Relaxed structures: WMoGeSi3

Films of WMoGeSi3 with (110) faces were cut to different thicknesses. Each has the bulk's composition, and bare surfaces. The in-plane lattice was held at the bulk's, and all atoms relaxed.

The (110) surface of WMoGeSi3 (P4mm), 4.6 Å film, relaxed in PBEsol (VASP):
12
Lattice="7.9184 0 0 0 4.5589 0 0 0 15.2793" pbc="T T F"
Ge 1.273 0 6.382
Si 2.724 2.279 6.407
Si 5.273 2.279 6.407
Si 6.582 0 6.54
Mo 7.875 2.279 6.613
W 3.987 0 6.689
W 3.987 2.279 8.59
Mo 7.875 0 8.666
Si 6.582 2.279 8.74
Si 2.724 0 8.872
Si 5.273 0 8.872
Ge 1.273 2.279 8.898

The (110) surface of WMoGeSi3 (P4mm), 6.8 Å film, relaxed in PBEsol (VASP):
18
Lattice="7.9184 0 0 0 4.5589 0 0 0 17.5586" pbc="T T F"
Ge 1.24 0 6.342
Si 2.782 2.279 6.421
Si 5.282 2.279 6.492
Si 6.572 0 6.575
Mo 7.848 2.279 6.603
W 3.99 0 6.656
Si 2.663 0 8.779
Si 5.277 0 8.779
Mo 7.894 0 8.779
Ge 1.303 2.279 8.779
W 3.978 2.279 8.779
Si 6.598 2.279 8.779
W 3.99 0 10.902
Si 6.572 0 10.983
Mo 7.848 2.279 10.956
Si 2.782 2.279 11.137
Si 5.282 2.279 11.067
Ge 1.24 0 11.217

The (110) surface of WMoGeSi3 (P4mm), 9.1 Å film, relaxed in PBEsol (VASP):
24
Lattice="7.9184 0 0 0 4.5589 0 0 0 19.8378" pbc="T T F"
Ge 1.236 0 6.323
Si 2.8 2.279 6.413
Si 5.274 2.279 6.514
W 4 0 6.645
Si 6.574 0 6.57
Mo 7.839 2.279 6.592
Si 2.668 0 8.749
Ge 1.305 2.279 8.732
Si 5.283 0 8.795
Mo 7.884 0 8.791
W 3.973 2.279 8.812
Si 6.592 2.279 8.773
W 3.973 0 11.026
Si 5.283 2.279 11.043
Mo 7.884 2.279 11.047
Ge 1.305 0 11.105
Si 6.592 0 11.064
Si 2.668 2.279 11.089
Mo 7.839 0 13.246
W 4 2.279 13.193
Si 5.274 0 13.323
Si 6.574 2.279 13.268
Si 2.8 0 13.425
Ge 1.236 2.279 13.515
